Relaxed structures: BiPO4

In BiPO4, every Bi atom was replaced by As or Sb. Each began in the structure of BiPO4, and the atoms and the lattice relaxed within its symmetry.

BiPO4 (Cmcm), relaxed in HSE06 (our DFT code):
{"group": "Cmcm", "cell": {"a": 6.999, "b": 6.448, "c": 7.246}, "sites": [["Bi", "4c", 0, 0.1283, 0.75], ["O", "8f", 0, 0.1831, 0.0847], ["O", "8g", 0.1761, 0.4761, 0.25], ["P", "4c", 0, 0.3366, 0.25]]}

BiPO4 (Cmcm), relaxed in LDA (VASP):
{"group": "Cmcm", "cell": {"a": 6.931, "b": 6.271, "c": 7.11}, "sites": [["Bi", "4c", 0, 0.1371, 0.75], ["O", "8f", 0, 0.1925, 0.0803], ["O", "8g", 0.1773, 0.4949, 0.25], ["P", "4c", 0, 0.3475, 0.25]]}

BiPO4 (Cmcm), relaxed in r2SCAN+rVV10 (our DFT code):
{"group": "Cmcm", "cell": {"a": 6.968, "b": 6.356, "c": 7.158}, "sites": [["Bi", "4c", 0, 0.1346, 0.75], ["O", "8f", 0, 0.1912, 0.0816], ["O", "8g", 0.1767, 0.4886, 0.25], ["P", "4c", 0, 0.3446, 0.25]]}

AsPO4 (Cmcm), relaxed in HSE06 (our DFT code) (doubtful: the result may have an error that comes from the set-up or the analysis):
{"group": "Cmcm", "cell": {"a": 6.606, "b": 6.487, "c": 7.752}, "sites": [["As", "4c", 0, 0.053, 0.75], ["O", "8f", 0, 0.1712, 0.1009], ["O", "8g", 0.186, 0.4733, 0.25], ["P", "4c", 0, 0.34, 0.25]]}

AsPO4 (Cmcm), relaxed in LDA (VASP) (doubtful: it relaxed to a cell whose proportions differ from the given one's by over 8%):
{"group": "Cmcm", "cell": {"a": 6.545, "b": 6.305, "c": 7.0}, "sites": [["As", "4c", 0, 0.0695, 0.75], ["O", "8f", 0, 0.1756, 0.0841], ["O", "8g", 0.1876, 0.4867, 0.25], ["P", "4c", 0, 0.3466, 0.25]]}

AsPO4 (Cmcm), relaxed in r2SCAN+rVV10 (our DFT code) (doubtful: the result may have an error that comes from the set-up or the analysis):
{"group": "Cmcm", "cell": {"a": 6.589, "b": 6.352, "c": 7.316}, "sites": [["As", "4c", 0, 0.0561, 0.75], ["O", "8f", 0, 0.1781, 0.0913], ["O", "8g", 0.1863, 0.4871, 0.25], ["P", "4c", 0, 0.3493, 0.25]]}

SbPO4 (Cmcm), unstable to distortion according to a learned potential, relaxed in LDA (VASP) (doubtful: the result may have an error that comes from the set-up or the analysis):
{"group": "Cmcm", "cell": {"a": 6.785, "b": 6.387, "c": 7.121}, "sites": [["O", "8f", 0, 0.1748, 0.0842], ["O", "8g", 0.1818, 0.4766, 0.25], ["P", "4c", 0, 0.3363, 0.25], ["Sb", "4c", 0, 0.1132, 0.75]]}

SbPO4 (Cmcm), unstable to distortion according to a learned potential, relaxed in r2SCAN+rVV10 (our DFT code) (doubtful: the result may have an error that comes from the set-up or the analysis):
{"group": "Cmcm", "cell": {"a": 6.818, "b": 6.525, "c": 7.285}, "sites": [["O", "8f", 0, 0.1703, 0.0884], ["O", "8g", 0.1809, 0.466, 0.25], ["P", "4c", 0, 0.3299, 0.25], ["Sb", "4c", 0, 0.1059, 0.75]]}
